Relaxed structures: TbCoGa5

Biaxial strain was applied to TbCoGa5 in the (100) plane. Positive strain is tensile. Indices refer to the conventional cell of the ordered crystal (P4/mmm). The atoms and the rest of the lattice relaxed, so that the only stress is the imposed one.

TbCoGa5 (P4/mmm), spin-polarized, relaxed in PBE (VASP):
{"group": "P4/mmm", "cell": {"a": 4.236, "c": 6.8}, "sites": [["Co", "1b", 0, 0, 0.5], ["Ga", "1c", 0.5, 0.5, 0], ["Ga", "4i", 0, 0.5, 0.3098], ["Tb", "1a", 0, 0, 0]]}

TbCoGa5 (P4/mmm), +1.2% biaxial strain in the (100) plane, spin-polarized, relaxed in PBE (VASP):
{"group": "Pmmm", "cell": {"a": 4.213, "b": 4.287, "c": 6.882}, "sites": [["Co", "1c", 0, 0, 0.5], ["Ga", "1f", 0.5, 0.5, 0], ["Ga", "2r", 0, 0.5, 0.3108], ["Ga", "2s", 0.5, 0, 0.3105], ["Tb", "1a", 0, 0, 0]]}

TbCoGa5 (P4/mmm), +2.4% biaxial strain in the (100) plane, spin-polarized, relaxed in PBE (VASP):
{"group": "Pmmm", "cell": {"a": 4.187, "b": 4.337, "c": 6.963}, "sites": [["Co", "1c", 0, 0, 0.5], ["Ga", "1f", 0.5, 0.5, 0], ["Ga", "2r", 0, 0.5, 0.3119], ["Ga", "2s", 0.5, 0, 0.3112], ["Tb", "1a", 0, 0, 0]]}

TbCoGa5 (P4/mmm), +3.6% biaxial strain in the (100) plane, spin-polarized, relaxed in PBE (VASP):
{"group": "Pmmm", "cell": {"a": 4.165, "b": 4.388, "c": 7.045}, "sites": [["Co", "1c", 0, 0, 0.5], ["Ga", "1f", 0.5, 0.5, 0], ["Ga", "2r", 0, 0.5, 0.3129], ["Ga", "2s", 0.5, 0, 0.312], ["Tb", "1a", 0, 0, 0]]}

TbCoGa5 (P4/mmm), +3.6% biaxial strain in the (100) plane, other dimensions held, spin-polarized, relaxed in PBE (VASP):
{"group": "Pmmm", "cell": {"a": 4.236, "b": 4.388, "c": 7.045}, "sites": [["Co", "1c", 0, 0, 0.5], ["Ga", "1f", 0.5, 0.5, 0], ["Ga", "2r", 0, 0.5, 0.313], ["Ga", "2s", 0.5, 0, 0.3126], ["Tb", "1a", 0, 0, 0]]}
